Relaxed structures: Ag2TeI4

In Ag2TeI4, every Te atom was replaced by S or Se. Each began in the structure of Ag2TeI4, and the atoms and the lattice relaxed within its symmetry.

Ag2TeI4 (I4/m), relaxed in optB88-vdW (CP2K):
{"group": "I4/m", "cell": {"a": 8.162, "c": 7.836}, "sites": [["Ag", "4d", 0, 0.5, 0.25], ["I", "8h", 0.179, 0.6949, 0.5], ["Te", "2a", 0, 0, 0]]}

Ag2SI4 (I4/m), relaxed in PBEsol (our DFT code):
{"group": "I4/m", "cell": {"a": 7.655, "c": 7.741}, "sites": [["Ag", "4d", 0, 0.5, 0.25], ["I", "8h", 0.18, 0.304, 0], ["S", "2a", 0, 0, 0]]}

Ag2SI4 (I4/m), relaxed in r2SCAN+D3(BJ)-ATM (our DFT code):
{"group": "I4/m", "cell": {"a": 7.718, "c": 7.839}, "sites": [["Ag", "4d", 0, 0.5, 0.25], ["I", "8h", 0.1838, 0.3022, 0], ["S", "2a", 0, 0, 0]]}

Ag2SI4 (I4/m), relaxed in optB88-vdW (CP2K):
{"group": "I4/m", "cell": {"a": 7.801, "c": 7.999}, "sites": [["Ag", "4d", 0, 0.5, 0.25], ["I", "8h", 0.1894, 0.3045, 0], ["S", "2a", 0, 0, 0]]}

Ag2SeI4 (I4/m), relaxed in PBEsol (our DFT code):
{"group": "I4/m", "cell": {"a": 7.79, "c": 7.677}, "sites": [["Ag", "4d", 0, 0.5, 0.25], ["I", "8h", 0.1827, 0.3103, 0], ["Se", "2a", 0, 0, 0]]}

Ag2SeI4 (I4/m), relaxed in r2SCAN+D3(BJ)-ATM (our DFT code):
{"group": "I4/m", "cell": {"a": 7.847, "c": 7.781}, "sites": [["Ag", "4d", 0, 0.5, 0.25], ["I", "8h", 0.1861, 0.3084, 0], ["Se", "2a", 0, 0, 0]]}

Ag2SeI4 (I4/m), relaxed in optB88-vdW (CP2K):
{"group": "I4/m", "cell": {"a": 7.934, "c": 7.937}, "sites": [["Ag", "4d", 0, 0.5, 0.25], ["I", "8h", 0.1898, 0.6912, 0.5], ["Se", "2a", 0, 0, 0]]}

Ag2SeI4 (I4/m), held on the lattice of Ag2TeI4, relaxed in r2SCAN (our DFT code):
{"group": "I4/m", "cell": {"a": 8.204, "c": 7.765}, "sites": [["Ag", "4d", 0, 0.5, 0.25], ["I", "8h", 0.1665, 0.3032, 0], ["Se", "2a", 0, 0, 0]]}

Ag2SeI4 (I4/m), held on the lattice of Ag2TeI4, relaxed in PBEsol (our DFT code):
{"group": "I4/m", "cell": {"a": 8.001, "c": 7.571}, "sites": [["Ag", "4d", 0, 0.5, 0.25], ["I", "8h", 0.172, 0.3061, 0], ["Se", "2a", 0, 0, 0]]}

Ag2SeI4 (I4/m), held on the lattice of Ag2TeI4, relaxed in r2SCAN+D3(BJ)-ATM (our DFT code):
{"group": "I4/m", "cell": {"a": 8.067, "c": 7.683}, "sites": [["Ag", "4d", 0, 0.5, 0.25], ["I", "8h", 0.1757, 0.3044, 0], ["Se", "2a", 0, 0, 0]]}

Ag2SeI4 (I4/m), held on the lattice of Ag2TeI4, relaxed in optB88-vdW (CP2K):
{"group": "I4/m", "cell": {"a": 8.162, "c": 7.836}, "sites": [["Ag", "4d", 0, 0.5, 0.25], ["I", "8h", 0.1813, 0.3063, 0], ["Se", "2a", 0, 0, 0]]}
